Relaxed structures: In3Te2S2

In In3Te2S2, a fraction x of the S atoms was replaced by Se. Every composition used one cell of 14 atoms with 4 of these sites, and the atoms and the lattice relaxed.

In3Te2S2 (P-1), relaxed in r2SCAN (VASP):
{"group": "P-1", "cell": {"a": 4.023, "b": 6.921, "c": 7.101, "alpha": 96.99, "beta": 90.16, "gamma": 106.84}, "sites": [["In", "1a", 0, 0, 0], ["In", "2i", 0.251, 0.5101, 0.7651], ["S", "2i", 0.3659, 0.7304, 0.1022], ["Te", "2i", 0.124, 0.2366, 0.3832]]}

In3Te2S2 (P-1), relaxed in PBEsol (VASP):
{"group": "P-1", "cell": {"a": 3.981, "b": 6.829, "c": 7.02, "alpha": 96.66, "beta": 90.27, "gamma": 106.93}, "sites": [["In", "1a", 0, 0, 0], ["In", "2i", 0.2494, 0.5129, 0.7645], ["S", "2i", 0.3679, 0.7325, 0.1038], ["Te", "2i", 0.1251, 0.2306, 0.3878]]}

In6Te4SeS3 (P1), relaxed in PBEsol (VASP):
14
Lattice="-6.5741 2.0092 -0.0802 -0.0051 8.021 0.0204 0.9726 -4.0289 -6.9755" pbc="T T T"
S -0.905 1.982 -6.27
Se -0.844 -2.025 -6.182
In -2.678 -0.009 -5.361
In -2.655 3.937 -5.356
Te -4.482 1.967 -4.308
Te -4.464 5.957 -4.322
Te -1.168 0.036 -2.711
Te -1.138 4.045 -2.719
In -2.965 2.056 -1.693
In -2.967 6.02 -1.677
S -4.719 4.032 -0.774
S -4.729 8.018 -0.775
In -6.537 6.064 -0.108
In -6.545 9.978 -0.086

In3Te2SeS (P-1), relaxed in PBEsol (VASP):
{"group": "P-1", "cell": {"a": 6.919, "b": 8.077, "c": 8.109, "alpha": 60.25, "beta": 87.74, "gamma": 73.08}, "sites": [["In", "1a", 0, 0, 0], ["In", "1c", 0, 0.5, 0], ["In", "2i", 0.4787, 0.5067, 0.2382], ["In", "2i", 0.4831, 0.0191, 0.2381], ["S", "2i", 0.27, 0.7313, 0.8977], ["Se", "2i", 0.2591, 0.2453, 0.8812], ["Te", "2i", 0.2282, 0.2483, 0.3914], ["Te", "2i", 0.2351, 0.7526, 0.3857]]}

In6Te4Se3S (P1), relaxed in PBEsol (VASP):
14
Lattice="-6.658 2.0353 -0.0716 -0.0046 8.1264 0.0131 0.9964 -4.0752 -6.9999" pbc="T T T"
In 0.954 0.046 -6.963
In 0.947 3.991 -6.95
S -0.886 2.018 -6.293
Se -0.841 -2.042 -6.197
In -2.723 -0.012 -5.344
In -2.693 4.007 -5.343
Te -4.501 2.005 -4.323
Te -4.496 6.043 -4.335
Te -1.166 0.031 -2.731
Te -1.133 4.089 -2.74
In -2.935 2.078 -1.711
In -2.934 6.091 -1.699
Se -4.802 8.129 -0.857
Se -4.803 4.084 -0.845
